Ca3Co2Si4O14 (Cm)

The starting structure is Materials Project mp-1256217.

VASP relaxed the atoms and the lattice in PBE+U, with PBE PAW potentials (O, Si, Ca_pv, Co), a 520 eV cutoff, Gaussian smearing of 0.05 eV, U = 3.32 eV on Co d and 3×3×5 k-points along the computed cell's own vectors. r2SCAN was run once at that geometry, with no U, from the same starting spins. The spins are collinear and spin–orbit coupling is left out, so no moment has an orbital part. An atom's moment is the part within a sphere round it, so the atoms' moments needn't add up to the cell's. In a test, such moments on V to Ni lay typically 0.2 to 0.4 μB from measured ordered moments. In a test, a search of spin orders like the one below ended with antiparallel spins for three in four known antiferromagnets, and with parallel ones for seven in eight ferromagnets.

Computing times, on virtual CPUs of a shared Intel Xeon server
Method | k-points | Work | Runs | Total CPU time
PBE+U (VASP) | 3×3×5 | 1 cell of 23 atoms, relaxed | 14 | 6.3 h
r2SCAN (VASP) | 3×3×5 | 1 cell of 23 atoms, fixed geometry | 1 | 81 min
A total includes any relaxation, mostly from another method's geometry, and further runs for band edges, spin states, other properties or references, whose cells and meshes can differ.

The PBE+U formation energy is against the pure elements, each relaxed by the same method but with no U on Co. It includes the fitted corrections of Wang et al. (2021) that the Materials Project uses: −0.687 eV for each O and −1.638 eV for each Co. In a test on known compounds, such values lay typically 0.05 eV per atom from measured enthalpies, and over 0.18 in one case of ten. It doesn't show whether the crystal is stable against other compounds.

The crystal is monoclinic (Cm). Its 23-atom cell in POSCAR format:
Ca3Co2Si4O14
1.0
5.6148 -5.5077 0.0652
5.6148 5.5077 0.0652
-0.2382 0 5.1414
O Si Ca Co
14 4 3 2
Direct
0.0693 0.3115 0.1569
0.9189 0.6809 0.2168
0.1748 0.6169 0.8294
0.8169 0.428 0.7875
0.3115 0.0693 0.1569
0.6169 0.1748 0.8294
0.428 0.8169 0.7875
0.6809 0.9189 0.2168
0.1003 0.1003 0.7188
0.6816 0.3763 0.2651
0.4984 0.4984 0.8493
0.9953 0.9953 0.1779
0.3763 0.6816 0.2651
0.8351 0.8351 0.7518
0.1276 0.1276 0.0264
0.6502 0.3667 0.9569
0.3667 0.6502 0.9569
0.8536 0.8536 0.0609
0.1712 0.8366 0.5034
0.8366 0.1712 0.5034
0.6516 0.6516 0.4939
0.0029 0.5055 0.9949
0.5055 0.0029 0.9949

Spin moments in μB, in the same order of atoms:
PBE+U: 0.19 0.13 0.15 0.13 −0.19 −0.15 −0.13 −0.13 0.00 0.00 0.00 0.00 0.00 0.00 0.00 0.00 0.00 0.00 0.00 0.00 0.00 3.07 −3.07
r2SCAN: 0.21 0.15 0.16 0.15 −0.21 −0.16 −0.15 −0.15 0.00 0.00 0.00 0.00 0.00 0.00 0.00 0.00 0.00 0.00 0.00 0.00 0.00 3.03 −3.03

Property | Method and value
Net spin moment of the 23-atom cell | PBE+U gives 0.00 μB, r2SCAN gives 0.00 μB
Formation energy | PBE+U gives −2.906 eV/atom
Volume | PBE+U gives 13.83 Å³ per atom

In PBE+U the state given has antiparallel spins that cancel, and a gap at the computed k-points. Its spins started with sizes of 4 μB on Co. The crystal was first relaxed from a start with parallel spins, and one other pattern of signs was then tried at that geometry. That lay 23 meV per atom of Co below the first state, so it was relaxed in its turn and is the one given. The first had parallel spins, with a net moment of 8.00 μB for this cell. An order that wasn't tried may lie lower. The relaxation kept the symmetry of the atoms and their starting spins. Any distortions of under 0.02 Å were then averaged out.